Relaxed structures: V12AlSn3

Hydrostatic pressure was applied to V12AlSn3. The atoms and the lattice relaxed at each pressure.

V12AlSn3 (Pmmm), at 5 GPa, relaxed in r2SCAN (VASP):
{"group": "Pmmm", "cell": {"a": 4.871, "b": 4.887, "c": 9.637}, "sites": [["Al", "1h", 0.5, 0.5, 0.5], ["Sn", "1f", 0.5, 0.5, 0], ["Sn", "2q", 0, 0, 0.2514], ["V", "2i", 0.2493, 0, 0], ["V", "2j", 0.2694, 0, 0.5], ["V", "2r", 0, 0.5, 0.1281], ["V", "2r", 0, 0.5, 0.3811], ["V", "4v", 0.5, 0.2517, 0.2589]]}

V12AlSn3 (Pmmm), at 5 GPa, relaxed in PBE (VASP):
{"group": "Pmmm", "cell": {"a": 4.88, "b": 4.902, "c": 9.711}, "sites": [["Al", "1h", 0.5, 0.5, 0.5], ["Sn", "1f", 0.5, 0.5, 0], ["Sn", "2q", 0, 0, 0.2515], ["V", "2i", 0.2485, 0, 0], ["V", "2j", 0.2696, 0, 0.5], ["V", "2r", 0, 0.5, 0.1276], ["V", "2r", 0, 0.5, 0.3811], ["V", "4v", 0.5, 0.2546, 0.2589]]}

V12AlSn3 (Pmmm), at 10 GPa, relaxed in r2SCAN (VASP):
{"group": "Pmmm", "cell": {"a": 4.834, "b": 4.845, "c": 9.558}, "sites": [["Al", "1h", 0.5, 0.5, 0.5], ["Sn", "1f", 0.5, 0.5, 0], ["Sn", "2q", 0, 0, 0.2515], ["V", "2i", 0.2494, 0, 0], ["V", "2j", 0.2691, 0, 0.5], ["V", "2r", 0, 0.5, 0.1281], ["V", "2r", 0, 0.5, 0.3816], ["V", "4v", 0.5, 0.2516, 0.2586]]}

V12AlSn3 (Pmmm), at 10 GPa, relaxed in PBE (VASP):
{"group": "Pmmm", "cell": {"a": 4.841, "b": 4.856, "c": 9.628}, "sites": [["Al", "1h", 0.5, 0.5, 0.5], ["Sn", "1f", 0.5, 0.5, 0], ["Sn", "2q", 0, 0, 0.2516], ["V", "2i", 0.2486, 0, 0], ["V", "2j", 0.269, 0, 0.5], ["V", "2r", 0, 0.5, 0.1274], ["V", "2r", 0, 0.5, 0.3817], ["V", "4v", 0.5, 0.2546, 0.2586]]}

V12AlSn3 (Pmmm), at 20 GPa, relaxed in r2SCAN (VASP):
{"group": "Pmmm", "cell": {"a": 4.766, "b": 4.773, "c": 9.428}, "sites": [["Al", "1h", 0.5, 0.5, 0.5], ["Sn", "1f", 0.5, 0.5, 0], ["Sn", "2q", 0, 0, 0.2516], ["V", "2i", 0.2494, 0, 0], ["V", "2j", 0.2688, 0, 0.5], ["V", "2r", 0, 0.5, 0.1281], ["V", "2r", 0, 0.5, 0.3822], ["V", "4v", 0.5, 0.2519, 0.2583]]}

V12AlSn3 (Pmmm), at 20 GPa, relaxed in PBE (VASP):
{"group": "Pmmm", "cell": {"a": 4.771, "b": 4.776, "c": 9.493}, "sites": [["Al", "1h", 0.5, 0.5, 0.5], ["Sn", "1f", 0.5, 0.5, 0], ["Sn", "2q", 0, 0, 0.2517], ["V", "2i", 0.2482, 0, 0], ["V", "2j", 0.2681, 0, 0.5], ["V", "2r", 0, 0.5, 0.1271], ["V", "2r", 0, 0.5, 0.3826], ["V", "4v", 0.5, 0.255, 0.2582]]}
